Relaxed structures: Sc5RhZn4

In Sc5RhZn4, every Zn atom was replaced by Cu, Ag or Pt. Each began in the structure of Sc5RhZn4, and the atoms and the lattice relaxed within its symmetry.

Sc5RhCu4 (P4/mmm), relaxed in PBEsol (VASP):
{"group": "P4/mmm", "cell": {"a": 3.197, "c": 16.146}, "sites": [["Cu", "2h", 0.5, 0.5, 0.0989], ["Cu", "2h", 0.5, 0.5, 0.301], ["Rh", "1d", 0.5, 0.5, 0.5], ["Sc", "1a", 0, 0, 0], ["Sc", "2g", 0, 0, 0.2006], ["Sc", "2g", 0, 0, 0.4009]]}

Sc5RhAg4 (P4/mmm), relaxed in PBEsol (VASP):
{"group": "P4/mmm", "cell": {"a": 3.32, "c": 16.951}, "sites": [["Ag", "2h", 0.5, 0.5, 0.1014], ["Ag", "2h", 0.5, 0.5, 0.3071], ["Rh", "1d", 0.5, 0.5, 0.5], ["Sc", "1a", 0, 0, 0], ["Sc", "2g", 0, 0, 0.2051], ["Sc", "2g", 0, 0, 0.41]]}

Sc5RhPt4 (P4/mmm), relaxed in PBEsol (VASP):
{"group": "P4/mmm", "cell": {"a": 3.254, "c": 16.155}, "sites": [["Pt", "2h", 0.5, 0.5, 0.102], ["Pt", "2h", 0.5, 0.5, 0.3032], ["Rh", "1d", 0.5, 0.5, 0.5], ["Sc", "1a", 0, 0, 0], ["Sc", "2g", 0, 0, 0.2022], ["Sc", "2g", 0, 0, 0.4026]]}

Sc5RhAg4 (P4/mmm), held on the lattice of Sc5RhZn4, relaxed in r2SCAN (VASP):
{"group": "P4/mmm", "cell": {"a": 3.293, "c": 16.708}, "sites": [["Ag", "2h", 0.5, 0.5, 0.1012], ["Ag", "2h", 0.5, 0.5, 0.3064], ["Rh", "1d", 0.5, 0.5, 0.5], ["Sc", "1a", 0, 0, 0], ["Sc", "2g", 0, 0, 0.2046], ["Sc", "2g", 0, 0, 0.4087]]}

Sc5RhAg4 (P4/mmm), held on the lattice of Sc5RhZn4, relaxed in PBEsol (VASP):
{"group": "P4/mmm", "cell": {"a": 3.268, "c": 16.504}, "sites": [["Ag", "2h", 0.5, 0.5, 0.1014], ["Ag", "2h", 0.5, 0.5, 0.3065], ["Rh", "1d", 0.5, 0.5, 0.5], ["Sc", "1a", 0, 0, 0], ["Sc", "2g", 0, 0, 0.2047], ["Sc", "2g", 0, 0, 0.4089]]}
